Computed properties of Ir3Cu2Zn3 (Immm)

Ir3Cu2Zn3 was modelled from Ni3Cu2Zn3 (Immm) by replacing Ni by Ir.

r2SCAN: meta-GGA DFT (VASP), gave the structure
PBEsol: plane-wave DFT (VASP), relaxed for itself
SevenNet-l3i5: machine-learned potential, relaxed for itself

Computing times, on virtual CPUs of a shared Intel Xeon server
Method | k-points | One run
r2SCAN (VASP) | 12×12×12 | 3.4 min on 16 CPUs
PBEsol (VASP) | 12×12×12 | 2.2 min on 6 CPUs
SevenNet-l3i5 | n/a | under 1 s on 1 CPU
One run is the wall time to compute the 8-atom cell from scratch, at fixed geometry with those k-points, plus any analysis of its bands, orbitals and charges, which differs between methods.

The density of states is a broadened average over interpolated bands, and can be 20% or more from the value at the Fermi level itself.

data_Ir3Cu2Zn3
_symmetry_space_group_name_H-M 'Immm'
_symmetry_Int_Tables_number 71
_cell_length_a 3.004
_cell_length_b 4.199
_cell_length_c 16.747
_cell_angle_alpha 90
_cell_angle_beta 90
_cell_angle_gamma 90
loop_
_atom_site_label
_atom_site_fract_x
_atom_site_fract_y
_atom_site_fract_z
Ir1 0 0 0
Ir2 0 0.5 0.1274
Cu1 0 0 0.2463
Zn1 0 0 0.5
Zn2 0.5 0 0.1279

At 0 K, SevenNet-l3i5 finds no imaginary vibration in a supercell of 64 atoms.

Method | Formation energy (eV/atom) | Volume per atom (Å³) | Bulk modulus (GPa) | Density of states at E_F (states/eV per atom)
r2SCAN | −0.083 | 13.20 | n/a | 0.56
PBEsol | −0.028 | 13.03 | n/a | 0.68
SevenNet-l3i5 | −0.104 | 13.50 | 181 | n/a

It has no band gap in r2SCAN, and the states at the Fermi level are mainly Ir d.